Crystal record: Sn2Te5 (C2/m)

The starting structure is a calculated one from the Alexandria database (agm005532093).

How was it computed?
Structure relaxed by HSE06 in our DFT code. Also run on that structure: SCAN (VASP). Relaxed separately: r2SCAN (our DFT code) and the machine-learned potential SevenNet-l3i5.

Computing times, on virtual CPUs of a shared AMD EPYC server
Method | k-points | One run
HSE06 (our DFT code) | 7×7×7 | 66 s on 12 CPUs
HSE06 (VASP) | 4×4×4 | not given
r2SCAN (our DFT code) | 7×7×7 | 2.7 min on 1 CPU
SCAN (VASP) | 7×7×7 | not given
TM (VASP) | 7×7×7 | not given
HISS (our DFT code) | 4×4×4 | 98 s on 2 CPUs
SevenNet-l3i5 | n/a | under 1 s on 1 CPU
One run is the wall time to compute the 7-atom cell from scratch, at fixed geometry with those k-points, plus any analysis of its bands, orbitals and charges, which differs between methods. Semilocal runs correct the energies, forces and stresses of HSE06 (VASP) and HISS (our DFT code) for a coarse k-mesh, and a single run's time leaves them out.

Spin-orbit coupling is left out of the properties listed below, though the crystal holds Te.

Where are the atoms?
data_Sn2Te5
_symmetry_space_group_name_H-M 'C2/m'
_symmetry_Int_Tables_number 12
_cell_length_a 14.69
_cell_length_b 4.297
_cell_length_c 9.819
_cell_angle_alpha 90
_cell_angle_beta 124.16
_cell_angle_gamma 90
loop_
_atom_site_label
_atom_site_fract_x
_atom_site_fract_y
_atom_site_fract_z
Sn1 0.6231 0 0.363
Te1 0 0 0
Te2 0.113 0 0.5641
Te3 0.3998 0 0.0956

Sn has 3 Te at 2.83 to 2.98 Å.

What does the calculation predict?
Band gap (eV): HSE06 gives 0.94, r2SCAN gives 0.53, SCAN gives 0.59
Formation energy (eV/atom): HSE06 gives −0.096, r2SCAN gives −0.097, SevenNet-l3i5 gives −0.115
Volume per atom (Å³): HSE06 gives 36.64, r2SCAN gives 36.82, SevenNet-l3i5 gives 34.84
Bulk modulus (GPa): SevenNet-l3i5 gives 19
Harmonic-mean electron mass (m_e): r2SCAN gives 0.195
Harmonic-mean hole mass (m_e): r2SCAN gives 0.13
Shear modulus (GPa): SevenNet-l3i5 gives 7

In HSE06 the gap is indirect; the valence edge is mainly Te p; the conduction edge is mainly Te p. PBEsol in our DFT code disagrees on the band gap, giving 0.00 eV.

What is known of its stability?
At 0 K, PBEsol in our DFT code finds no imaginary vibration at the zone centre.